Computed properties of Sc6TeS12 (R-3)

This crystal was modelled from Sc6TeO12 (R-3) by replacing O by S.

We optimised the atoms and lattice with plane-wave r2SCAN in our DFT code, keeping the symmetry. We then ran the hybrid HSE06 (our DFT code) on the result. For comparison we relaxed it with PBEsol (our DFT code).

Computing times, on virtual CPUs of a shared Intel Xeon server
Method | k-points | One run
r2SCAN (our DFT code) | 4×4×4 | 2.2 min on 1 CPU
r2SCAN (VASP) | 4×4×4 | not given
PBEsol (our DFT code) | 4×4×4 | 73 s on 1 CPU
HSE06 (our DFT code) | 3×3×3 | 2.9 min on 2 CPUs
HSE03 (our DFT code) | 3×3×3 | 2.3 min on 2 CPUs
One run is the wall time to compute the 19-atom cell from scratch, at fixed geometry with those k-points, plus any analysis of its bands, orbitals and charges, which differs between methods.

Spin-orbit coupling is left out of the properties listed below, though the crystal holds Te. The formation energy's elemental references include the S8 molecule. The density of states is a broadened average over interpolated bands, and can be 20% or more from the value at the Fermi level itself.

The crystal is trigonal (R-3). Its primitive cell in extended XYZ format, in Å:
19
Lattice="5.6541 3.2644 3.5812 -5.6541 3.2644 3.5812 0 -6.5288 3.5812" pbc="T T T"
S -1.384 1.844 6.519
S 1.384 -1.844 4.224
S 2.289 0.277 6.519
S -2.289 -0.277 4.224
S -0.905 -2.121 6.519
S 0.905 2.121 4.224
S -1.585 -5.069 4.865
S 1.585 5.069 5.879
S -3.597 3.907 4.865
S 3.597 -3.907 5.879
S 5.182 1.162 4.865
S -5.182 -1.162 5.879
Sc -1.72 2.193 3.953
Sc 1.72 -2.193 6.791
Sc 2.759 0.393 3.953
Sc -2.759 -0.393 6.791
Sc -1.039 -2.586 3.953
Sc 1.039 2.586 6.791
Te 0 0 0

At 0 K, PBEsol finds no imaginary vibration at the zone centre.

Property | Method and value
Band gap (eV) | r2SCAN gives 0.12, HSE06 gives 0.28, PBEsol gives 0.00
Formation energy (eV/atom) | r2SCAN gives −1.608, PBEsol gives −1.452
Volume per atom (Å³) | r2SCAN gives 20.87, PBEsol gives 20.24
Density of states within 0.4 eV of E_F (states/eV per atom) | PBEsol gives 0.19

Rev-vdW-DF2 in the program VASP disagrees on the density of states within 0.4 eV of E_F, giving 0.36 states/eV per atom.